Relaxed structures: Ti4MoGeSi2

The Ge and Mo atoms of Ti4MoGeSi2 were arranged in different patterns on the sites that they share. All patterns used one cell of 16 atoms with 4 of these sites, and the atoms and the lattice relaxed.

Ti4MoGeSi2 (Imm2), relaxed in PBEsol:
{"group": "Imm2", "cell": {"a": 3.648, "b": 4.227, "c": 15.292}, "sites": [["Ge", "2a", 0, 0, 0.3747], ["Mo", "2a", 0, 0, 0.1244], ["Si", "2a", 0, 0, 0.6252], ["Si", "2a", 0, 0, 0.8758], ["Ti", "2b", 0, 0.5, 0.0014], ["Ti", "2b", 0, 0.5, 0.2499], ["Ti", "2b", 0, 0.5, 0.5012], ["Ti", "2b", 0, 0.5, 0.7474]]}

Ti4MoGeSi2 (Cmcm), relaxed in PBEsol:
{"group": "Cmcm", "cell": {"a": 5.613, "b": 14.906, "c": 5.603}, "sites": [["Ge", "4c", 0, 0.3745, 0.25], ["Mo", "4c", 0, 0.1235, 0.25], ["Si", "4c", 0, 0.1242, 0.75], ["Si", "4c", 0, 0.3749, 0.75], ["Ti", "8d", 0.25, 0.25, 0], ["Ti", "8e", 0.247, 0.5, 0]]}

Ti4MoGeSi2 (Cmmm), relaxed in PBEsol:
{"group": "Cmmm", "cell": {"a": 5.659, "b": 14.628, "c": 5.657}, "sites": [["Ge", "4j", 0, 0.1254, 0.5], ["Mo", "4i", 0, 0.3812, 0], ["Si", "4i", 0, 0.1264, 0], ["Si", "4j", 0, 0.375, 0.5], ["Ti", "8m", 0.25, 0.25, 0.2494], ["Ti", "8o", 0.2456, 0, 0.2512]]}
